Computed properties of Ag4SO5 (I4/m)

Ag4SO5 was derived from Ag4TeO5 (I4/m) by replacing Te by S.

We optimised the atoms and lattice with plane-wave r2SCAN in VASP, keeping the symmetry. For comparison we relaxed it with the machine-learned potential PET-OMAD-S.

Computing times, on virtual CPUs of a shared Intel Xeon server
Method | k-points | One run
r2SCAN (VASP) | 8×8×8 | 3.4 min on 4 CPUs
HSE06 (VASP) | 5×5×5 | 80 min on 16 CPUs
PET-OMAD-S | n/a | under 1 s on 1 CPU
One run is the wall time to compute the 10-atom cell from scratch, at fixed geometry with those k-points, plus any analysis of its bands, orbitals and charges, which differs between methods.

A machine-learned potential finds that this structure, once disturbed, distorts and gains at least 338 meV per atom. The formation energy's elemental references include the S8 molecule. The density of states is a broadened average over interpolated bands, and can be 20% or more from the value at the Fermi level itself.

The crystal is tetragonal (I4/m). Its primitive cell in fractional coordinates:
a, b, c = 6.108, 6.108, 6.108 Å; α, β, γ = 94.53°, 94.53°, 147.36°
O 0.5 0.5 0
O 0.1247 0.8436 0.9683
O 0.8753 0.1564 0.0317
O 0.1564 0.1247 0.2811
O 0.8436 0.8753 0.7189
Ag 0.167 0.4182 0.5851
Ag 0.833 0.5818 0.4149
Ag 0.5818 0.167 0.7488
Ag 0.4182 0.833 0.2512
S 0 0 0

At 0 K, PET-OMAD-S finds it unstable, with imaginary vibration at the zone centre (down to 384i cm⁻¹).

Property | Method and value
Formation energy (eV/atom) | r2SCAN gives −0.326
Volume per atom (Å³) | r2SCAN gives 11.80, PET-OMAD-S gives 11.64
Bulk modulus (GPa) | PET-OMAD-S gives 128
Density of states at E_F (states/eV per atom) | r2SCAN gives 0.53

It has no band gap in r2SCAN, and the states at the Fermi level are mainly O p and Ag d.